Relaxed structures: RuNiAl2

In RuNiAl2, every Ni atom was replaced by Co or Rh. Each began in the structure of RuNiAl2, and the atoms and the lattice relaxed within its symmetry.

RuNiAl2 (Fm-3m), relaxed in r2SCAN (our DFT code):
{"group": "Fm-3m", "cell": {"a": 5.846}, "sites": [["Al", "8c", 0.25, 0.25, 0.25], ["Ni", "4a", 0, 0, 0], ["Ru", "4b", 0, 0, 0.5]]}

RuNiAl2 (Fm-3m), relaxed in MS1 (VASP):
{"group": "Fm-3m", "cell": {"a": 5.847}, "sites": [["Al", "8c", 0.25, 0.25, 0.25], ["Ni", "4a", 0, 0, 0], ["Ru", "4b", 0, 0, 0.5]]}

RuNiAl2 (Fm-3m), relaxed in optB88-vdW (CP2K):
{"group": "Fm-3m", "cell": {"a": 5.901}, "sites": [["Al", "8c", 0.25, 0.25, 0.25], ["Ni", "4a", 0, 0, 0], ["Ru", "4b", 0, 0, 0.5]]}

RuCoAl2 (Fm-3m), relaxed in r2SCAN (our DFT code):
{"group": "Fm-3m", "cell": {"a": 5.821}, "sites": [["Al", "8c", 0.25, 0.25, 0.25], ["Co", "4a", 0, 0, 0], ["Ru", "4b", 0, 0, 0.5]]}

RuCoAl2 (Fm-3m), relaxed in LDA (VASP):
{"group": "Fm-3m", "cell": {"a": 5.771}, "sites": [["Al", "8c", 0.25, 0.25, 0.25], ["Co", "4a", 0, 0, 0], ["Ru", "4b", 0, 0, 0.5]]}

RuCoAl2 (Fm-3m), relaxed in MS1 (VASP):
{"group": "Fm-3m", "cell": {"a": 5.826}, "sites": [["Al", "8c", 0.25, 0.25, 0.25], ["Co", "4a", 0, 0, 0], ["Ru", "4b", 0, 0, 0.5]]}

RuCoAl2 (Fm-3m), relaxed in r2SCAN+rVV10 (our DFT code):
{"group": "Fm-3m", "cell": {"a": 5.809}, "sites": [["Al", "8c", 0.25, 0.25, 0.25], ["Co", "4a", 0, 0, 0], ["Ru", "4b", 0, 0, 0.5]]}

RuCoAl2 (Fm-3m), relaxed in optB88-vdW (CP2K):
{"group": "Fm-3m", "cell": {"a": 5.872}, "sites": [["Al", "8c", 0.25, 0.25, 0.25], ["Co", "4a", 0, 0, 0], ["Ru", "4b", 0, 0, 0.5]]}

RuRhAl2 (Fm-3m), relaxed in MS1 (VASP):
{"group": "Fm-3m", "cell": {"a": 5.951}, "sites": [["Al", "8c", 0.25, 0.25, 0.25], ["Rh", "4a", 0, 0, 0], ["Ru", "4b", 0, 0, 0.5]]}

RuRhAl2 (Fm-3m), relaxed in optB88-vdW (CP2K):
{"group": "Fm-3m", "cell": {"a": 6.008}, "sites": [["Al", "8c", 0.25, 0.25, 0.25], ["Rh", "4a", 0, 0, 0], ["Ru", "4b", 0, 0, 0.5]]}

RuRhAl2 (Fm-3m), held on the lattice of RuNiAl2, relaxed in r2SCAN (our DFT code):
{"group": "Fm-3m", "cell": {"a": 5.846}, "sites": [["Al", "8c", 0.25, 0.25, 0.25], ["Rh", "4a", 0, 0, 0], ["Ru", "4b", 0, 0, 0.5]]}

RuRhAl2 (Fm-3m), held on the lattice of RuNiAl2, relaxed in PBEsol (our DFT code):
{"group": "Fm-3m", "cell": {"a": 5.84}, "sites": [["Al", "8c", 0.25, 0.25, 0.25], ["Rh", "4a", 0, 0, 0], ["Ru", "4b", 0, 0, 0.5]]}

RuRhAl2 (Fm-3m), held on the lattice of RuNiAl2, relaxed in LDA (VASP):
{"group": "Fm-3m", "cell": {"a": 5.799}, "sites": [["Al", "8c", 0.25, 0.25, 0.25], ["Rh", "4a", 0, 0, 0], ["Ru", "4b", 0, 0, 0.5]]}

RuRhAl2 (Fm-3m), held on the lattice of RuNiAl2, relaxed in MS1 (VASP):
{"group": "Fm-3m", "cell": {"a": 5.847}, "sites": [["Al", "8c", 0.25, 0.25, 0.25], ["Rh", "4a", 0, 0, 0], ["Ru", "4b", 0, 0, 0.5]]}

RuRhAl2 (Fm-3m), held on the lattice of RuNiAl2, relaxed in r2SCAN+rVV10 (our DFT code):
{"group": "Fm-3m", "cell": {"a": 5.833}, "sites": [["Al", "8c", 0.25, 0.25, 0.25], ["Rh", "4a", 0, 0, 0], ["Ru", "4b", 0, 0, 0.5]]}

RuRhAl2 (Fm-3m), held on the lattice of RuNiAl2, relaxed in optB88-vdW (CP2K):
{"group": "Fm-3m", "cell": {"a": 5.901}, "sites": [["Al", "8c", 0.25, 0.25, 0.25], ["Rh", "4a", 0, 0, 0], ["Ru", "4b", 0, 0, 0.5]]}
